Sr4As2BrI (R-3m)

This crystal was built from Sr4N2BrI (R-3m) by replacing N by As.

How was it computed?
Structure relaxed by r2SCAN in our DFT code. Relaxed separately: the hybrid HSE06 (VASP), PBEsol (our DFT code) and the machine-learned potential PET-OMat-S.

Computing times, on virtual CPUs of a shared AMD EPYC server
Method | k-points | One run
r2SCAN (our DFT code) | 7×7×7 | 83 s on 1 CPU
PBEsol (our DFT code) | 7×7×7 | 42 s on 1 CPU
r2SCAN+SOC (our DFT code) | 7×7×7 | 1.7 min on 2 CPUs
HISS (our DFT code) | 4×4×4 | 70 s on 2 CPUs
HSE06 (VASP) | 4×4×4 | not given
PET-OMat-S | n/a | under 1 s on 1 CPU
One run is the wall time to compute the 8-atom cell from scratch, at fixed geometry with those k-points, plus any analysis of its bands, orbitals and charges, which differs between methods. Semilocal runs correct the energies, forces and stresses of HISS (our DFT code) and HSE06 (VASP) for a coarse k-mesh, and a single run's time leaves them out.

Spin-orbit coupling is left out of the properties listed below, though the crystal holds I. The formation energy's elemental references include the Br2 molecule and the I2 molecule. The HSE06 k-mesh is coarse, which can put its gap about 0.05 eV off.

Where are the atoms?
The crystal is trigonal (R-3m). Its primitive cell in POSCAR format:
Sr4As2BrI
1.0
-4.5841 0 0
2.2921 -3.97 0
2.2921 1.3233 15.2505
As Br Sr I
2 1 4 1
Direct
0.4943 0.2472 0.7415
0.5057 0.7528 0.2585
0 0.5 0.5
0.2408 0.1204 0.3613
0.7592 0.8796 0.6387
0.7706 0.3853 0.1559
0.2294 0.6147 0.8441
0 0 0

What is known of its stability?
At 0 K, r2SCAN finds no imaginary vibration at the zone centre.

What does the calculation predict?
Band gap (eV): r2SCAN gives 1.81, HSE06 gives 2.21, PBEsol gives 1.32
Formation energy (eV/atom): r2SCAN gives −1.834, HSE06 gives −1.706, PBEsol gives −1.593, PET-OMat-S gives −1.569
Volume per atom (Å³): r2SCAN gives 34.69, HSE06 gives 34.88, PBEsol gives 33.27, PET-OMat-S gives 35.38
Mean static permittivity: r2SCAN gives 11.2, PBEsol gives 12.6
Bulk modulus (GPa): PBEsol gives 30, PET-OMat-S gives 25
Harmonic-mean electron mass (m_e): r2SCAN gives 0.435, PBEsol gives 0.404

In r2SCAN the gap is indirect; the valence edge is mainly As p; the conduction edge is mainly Sr d.